Relaxed structures: YNi3Cu9

In YNi3Cu9, one Ni atom in 6 (next to 8 Cu and 2 Ni) was replaced by Co or Pd. All runs used one cell of 26 atoms, in which the atoms and the lattice relaxed.

YNi3Cu9 (P-1), relaxed in r2SCAN:
{"group": "P-1", "cell": {"a": 4.764, "b": 6.293, "c": 6.315, "alpha": 82.14, "beta": 67.85, "gamma": 68.71}, "sites": [["Cu", "1e", 0.5, 0.5, 0], ["Cu", "2i", 0.0115, 0.3512, 0.6448], ["Cu", "2i", 0.2764, 0.223, 0.2245], ["Cu", "2i", 0.3434, 0.6488, 0.6448], ["Cu", "2i", 0.4992, 0.7769, 0.2245], ["Ni", "1b", 0, 0, 0.5], ["Ni", "1c", 0, 0.5, 0], ["Ni", "1f", 0.5, 0, 0.5], ["Y", "1a", 0, 0, 0]]}

YNi3Cu9 (P-1), relaxed in PBEsol:
{"group": "P-1", "cell": {"a": 4.747, "b": 6.264, "c": 6.284, "alpha": 82.1, "beta": 67.82, "gamma": 68.65}, "sites": [["Cu", "1e", 0.5, 0.5, 0], ["Cu", "2i", 0.0109, 0.3509, 0.6452], ["Cu", "2i", 0.2774, 0.2221, 0.2234], ["Cu", "2i", 0.3436, 0.6491, 0.6452], ["Cu", "2i", 0.4993, 0.7779, 0.2235], ["Ni", "1b", 0, 0, 0.5], ["Ni", "1c", 0, 0.5, 0], ["Ni", "1f", 0.5, 0, 0.5], ["Y", "1a", 0, 0, 0]]}

YNi3Cu9 (P-1), relaxed in HSE06:
{"group": "P-1", "cell": {"a": 4.83, "b": 6.358, "c": 6.369, "alpha": 82.11, "beta": 68.83, "gamma": 67.69}, "sites": [["Cu", "1f", 0.5, 0, 0.5], ["Cu", "2i", 0.0142, 0.6449, 0.3496], ["Cu", "2i", 0.2774, 0.2234, 0.2216], ["Cu", "2i", 0.3411, 0.6449, 0.6504], ["Cu", "2i", 0.4992, 0.2232, 0.7786], ["Ni", "1b", 0, 0, 0.5], ["Ni", "1c", 0, 0.5, 0], ["Ni", "1e", 0.5, 0.5, 0], ["Y", "1a", 0, 0, 0]]}

Co substituting for Ni (next to 8 Cu and 2 Ni) in YNi3Cu9 (P-1), 1 in 6, spin-polarized, relaxed in r2SCAN:
26
Lattice="-2.3814 -5.8727 -0.0015 -2.4578 -0.0052 -5.8944 7.0324 0.0089 -5.8946" pbc="T T T"
Cu 2.166 -3.789 -9.687
Cu 4.58 -2.07 -9.698
Ni 1.047 -5.866 -8.836
Cu -0.087 -3.784 -7.963
Cu 2.301 -2.084 -7.955
Cu -2.49 -4.552 -7.232
Cu 2.26 -4.553 -7.204
Cu -0.103 -1.321 -7.216
Cu 4.641 -1.311 -7.216
Ni -1.295 -2.922 -5.9
Ni 1.097 -2.934 -5.895
Ni 3.489 -2.947 -5.891
Y 2.287 0.002 -5.895
Cu -2.447 -4.558 -4.574
Cu 2.296 -4.548 -4.575
Cu -0.067 -1.316 -4.586
Cu 4.683 -1.317 -4.558
Cu -0.107 -3.785 -3.836
Cu 2.28 -2.085 -3.827
Ni 1.146 -0.003 -2.955
Cu -1.229 -0.003 -2.947
Cu 3.516 0.004 -2.947
Cu -2.387 -3.799 -2.093
Cu 0.027 -2.08 -2.103
Co -1.191 -2.936 -0.001
Y 0 0 0

Co substituting for Ni (next to 8 Cu and 2 Ni) in YNi3Cu9 (P-1), 1 in 6, spin-polarized, relaxed in PBEsol:
26
Lattice="-2.3598 -5.8304 0.0004 -2.454 0.0042 -5.8377 7.0164 -0.0085 -5.8357" pbc="T T T"
Cu 2.2 -3.765 -9.621
Cu 4.538 -2.072 -9.618
Ni 1.059 -5.825 -8.748
Cu -0.076 -3.76 -7.881
Cu 2.293 -2.07 -7.881
Cu -2.473 -4.528 -7.136
Cu 2.269 -4.527 -7.133
Cu -0.103 -1.308 -7.136
Cu 4.634 -1.307 -7.133
Ni -1.287 -2.901 -5.836
Ni 1.101 -2.917 -5.837
Ni 3.489 -2.934 -5.837
Y 2.281 -0.002 -5.837
Cu -2.432 -4.527 -4.54
Cu 2.305 -4.527 -4.537
Cu -0.066 -1.307 -4.54
Cu 4.675 -1.306 -4.537
Cu -0.09 -3.765 -3.792
Cu 2.278 -2.074 -3.792
Cu -1.227 0.002 -2.919
Ni 1.144 -0.01 -2.925
Cu 3.508 -0.004 -2.918
Cu -2.335 -3.763 -2.055
Cu 0.002 -2.07 -2.052
Co -1.18 -2.915 0
Y 0 0 0

Pd substituting for Ni (next to 8 Cu and 2 Ni) in YNi3Cu9 (P-1), 1 in 6, relaxed in r2SCAN:
26
Lattice="-2.3972 -5.8475 -0.0032 -2.5065 0.0063 -5.8882 7.1631 -0.0269 -5.8847" pbc="T T T"
Cu 2.155 -3.794 -9.676
Ni 3.486 -0.023 -8.855
Cu -0.032 -3.784 -7.965
Cu 4.693 -3.815 -7.981
Cu 2.323 -2.083 -7.957
Cu -2.449 -4.565 -7.222
Cu 2.311 -4.558 -7.204
Cu -0.093 -1.313 -7.191
Cu 4.665 -1.301 -7.226
Ni -1.215 -2.963 -5.886
Ni 1.13 -2.934 -5.888
Ni 3.474 -2.905 -5.89
Y 2.328 -0.01 -5.886
Cu 2.352 -4.555 -4.585
Cu -0.051 -1.31 -4.572
Cu 4.709 -1.303 -4.554
Cu -2.405 -4.568 -4.55
Cu -0.064 -3.785 -3.82
Cu -2.434 -2.053 -3.795
Cu 2.291 -2.084 -3.811
Ni -1.227 -5.845 -2.921
Cu -1.253 0.003 -2.944
Cu 3.582 -0.013 -2.942
Cu 0.104 -2.074 -2.1
Pd -1.199 -2.924 -0.002
Y 0 0 0

Pd substituting for Ni (next to 8 Cu and 2 Ni) in YNi3Cu9 (P-1), 1 in 6, relaxed in PBEsol:
26
Lattice="-2.3838 -5.8194 -0.0017 -2.4936 0.0081 -5.8568 7.1344 -0.03 -5.8569" pbc="T T T"
Cu 2.167 -3.781 -9.629
Ni 3.475 -0.022 -8.809
Cu -0.029 -3.768 -7.922
Cu 4.685 -3.802 -7.939
Cu 2.314 -2.071 -7.915
Cu -2.436 -4.548 -7.177
Cu 2.307 -4.541 -7.162
Cu 4.651 -1.291 -7.183
Cu -0.091 -1.303 -7.15
Ni -1.209 -2.947 -5.856
Ni 1.129 -2.921 -5.858
Ni 3.466 -2.894 -5.86
Y 2.32 -0.011 -5.857
Cu 2.348 -4.538 -4.566
Cu -0.05 -1.3 -4.553
Cu -2.394 -4.55 -4.532
Cu 4.693 -1.293 -4.539
Cu -0.057 -3.771 -3.801
Cu 2.286 -2.073 -3.793
Cu -2.428 -2.04 -3.777
Ni -1.218 -5.819 -2.907
Cu -1.247 0.004 -2.928
Cu 3.567 -0.015 -2.928
Cu 0.09 -2.06 -2.087
Pd -1.192 -2.91 -0.001
Y 0 0 0

Pd substituting for Ni (next to 8 Cu and 2 Ni) in YNi3Cu9 (P-1), 1 in 6, relaxed in HSE06:
26
Lattice="-2.4274 -5.8832 -0.0075 -2.5496 0.0067 -5.9672 7.2491 -0.0296 -5.9479" pbc="T T T"
Cu 2.171 -3.819 -9.808
Ni 3.519 -0.021 -8.96
Cu -0.037 -3.809 -8.057
Cu 4.767 -3.843 -8.063
Cu 2.351 -2.094 -8.045
Cu -2.498 -4.602 -7.308
Cu 2.333 -4.589 -7.285
Cu -0.108 -1.319 -7.274
Cu 4.718 -1.304 -7.302
Ni -1.241 -2.986 -5.964
Ni 1.136 -2.953 -5.961
Ni 3.513 -2.92 -5.959
Y 2.35 -0.011 -5.958
Cu -2.446 -4.602 -4.621
Cu 2.38 -4.587 -4.649
Cu -0.061 -1.317 -4.637
Cu 4.77 -1.304 -4.615
Cu -0.078 -3.812 -3.878
Cu -2.495 -2.064 -3.859
Cu 2.309 -2.097 -3.865
Ni -1.247 -5.885 -2.962
Cu -1.275 0.003 -2.984
Cu 3.625 -0.015 -2.974
Cu 0.101 -2.088 -2.115
Pd -1.214 -2.942 -0.004
Y 0 0 0
